Relaxed structures: TiSn2S4Se2

The amount of Cl in TiSn2S4Se2 was varied, by putting it in place of one Se atom (next to 1 Sn and 2 Ti) in cells of 27 and 18 atoms. In each cell the atoms and the lattice relaxed.

Cl substituting for Se (next to 1 Sn and 2 Ti) in TiSn2S4Se2 (Cm), 16.7% Cl, relaxed in PBE+D3(BJ) (VASP):
27
Lattice="-6.5913 5.433 -0.1563 6.5913 5.433 0.1563 2.3112 0 -8.4284" pbc="T T T"
S 4.134 1.755 -8.156
Sn 8.86 5.433 -8.191
S 4.134 9.111 -8.156
S 4.196 5.433 -8.122
Se -4.804 5.433 -5.882
Se 1.813 3.615 -5.841
Se 1.813 7.251 -5.841
Sn -2.813 3.613 -5.723
Sn -2.813 7.252 -5.723
Sn 3.764 5.433 -5.538
S -1.084 5.433 -5.269
S 5.538 3.622 -5.127
S 5.538 7.244 -5.127
S -3.122 3.643 -3.046
S -3.122 7.223 -3.046
S 3.518 5.433 -2.917
Ti -1.437 5.433 -2.804
Ti 4.992 3.513 -2.711
Se 0.392 3.606 -2.743
Se 0.392 7.26 -2.743
Ti 4.992 7.353 -2.711
Cl 6.85 5.433 -2.472
S -1.75 1.81 -0.463
S -1.75 9.056 -0.463
S -1.759 5.433 -0.425
Sn 0.082 3.633 -0.086
Sn 0.082 7.233 -0.086

Cl substituting for Se (next to 1 Sn and 2 Ti) in TiSn2S4Se2 (Cm), 25% Cl, spin-polarized, relaxed in PBE+D3(BJ) (VASP):
18
Lattice="-6.592 1.8097 -0.1664 -0.0013 7.2342 0.0013 2.2992 -3.6191 -8.4676" pbc="T T T"
Sn -4.299 5.428 -8.543
S -2.439 3.665 -8.357
S -2.443 -0.048 -8.336
Se -4.778 1.817 -6.043
Se -4.812 5.416 -5.942
Sn -2.807 3.611 -5.771
Sn -2.83 0.006 -5.72
S -1.055 1.809 -5.296
S -1.061 5.425 -5.288
S -3.089 -0.001 -3.096
S -3.148 3.617 -3.069
Ti -1.573 1.867 -2.876
Ti -1.566 5.363 -2.877
Cl 0.267 0.001 -2.673
Se 0.356 3.617 -2.748
S -1.732 1.793 -0.483
S -1.734 5.442 -0.482
Sn -6.498 5.424 -0.258
